Magnetic moments of Co2BiAsO6 (Cmcm)

The starting structure is that of Mg2BiAsO6 (Cmcm), with Mg replaced by Co.

VASP relaxed the atoms and the lattice in PBE+U, with PBE PAW potentials (O, Co, As, Bi), a 520 eV cutoff, Gaussian smearing of 0.05 eV, U = 3.32 eV on Co d and 4×4×4 k-points along the computed cell's own vectors. r2SCAN was run once at that geometry, with no U, from the same starting spins. The spins are collinear and spin–orbit coupling is left out, so no moment has an orbital part. An atom's moment is the part within a sphere round it, so the atoms' moments needn't add up to the cell's. In a test, such moments on V to Ni lay typically 0.2 to 0.4 μB from measured ordered moments. In a test, a search of spin orders like the one below ended with antiparallel spins for three in four known antiferromagnets, and with parallel ones for seven in eight ferromagnets.

Computing times, on virtual CPUs of a shared server
Method | k-points | Work | Runs | Total CPU time
PBE+U (VASP) | 4×4×4 | 1 cell of 20 atoms, relaxed | 6 | 3.2 h
r2SCAN (VASP) | 4×4×4 | 1 cell of 20 atoms, fixed geometry | 1 | 83 min
A total includes any relaxation, mostly from another method's geometry, and further runs for band edges, spin states, other properties or references, whose cells and meshes can differ.

A machine-learned potential finds that the relaxed structure, once disturbed, distorts and gains about 7 meV per atom or more. The PBE+U formation energy is against the pure elements, each relaxed by the same method but with no U on Co. It includes the fitted corrections of Wang et al. (2021) that the Materials Project uses: −0.687 eV for each O and −1.638 eV for each Co. In a test on known compounds, such values lay typically 0.05 eV per atom from measured enthalpies, and over 0.18 in one case of ten. It doesn't show whether the crystal is stable against other compounds.

Net spin moment of the 20-atom cell: PBE+U gives 0.00 μB, r2SCAN gives 0.00 μB
Formation energy: PBE+U gives −1.562 eV/atom
Volume: PBE+U gives 13.65 Å³ per atom

In PBE+U the state given has antiparallel spins that cancel, and a gap at the computed k-points. Its spins started with sizes of 4 μB on Co. The crystal was first relaxed from a start with parallel spins, and two other patterns of signs were then tried at that geometry. The lower lay 20 meV per atom of Co below the first state, so it was relaxed in its turn and is the one given. The first had parallel spins, with a net moment of 12.00 μB for this cell. An order that wasn't tried may lie lower. The relaxation kept the symmetry of the atoms and their starting spins. Any distortions of under 0.02 Å were then averaged out.

The crystal is orthorhombic (Cmcm). Its 20-atom cell in extended XYZ format, in Å:
20
Lattice="4.0072 -6.2374 0 4.0072 6.2374 0 0 0 5.4629" pbc="T T T"
O 4.007 -4.754 0.056
O 5.459 2.857 1.366
O 2.658 0 0
O 2.555 2.857 1.366
O 4.007 4.754 2.787
O 5.356 0 0
O 2.658 0 2.731
O 5.459 -2.857 4.097
O 5.356 0 2.731
O 4.007 -4.754 2.676
O 4.007 4.754 5.407
O 2.555 -2.857 4.097
Co 6.445 1.128 1.366
Co 6.445 -1.128 4.097
Co 1.569 1.128 1.366
Co 1.569 -1.128 4.097
As 4.007 3.751 1.366
As 4.007 -3.751 4.097
Bi 4.007 -1.18 1.366
Bi 4.007 1.18 4.097

Spin moments in μB, in the same order of atoms:
PBE+U: 0.00 0.03 0.00 −0.03 0.00 0.00 0.00 −0.03 0.00 0.00 0.00 0.03 2.72 −2.72 −2.72 2.72 0.00 0.00 0.00 0.00
r2SCAN: 0.00 0.04 0.00 −0.04 0.00 0.00 0.00 −0.04 0.00 0.00 0.00 0.04 2.67 −2.67 −2.67 2.67 0.00 0.00 0.00 0.00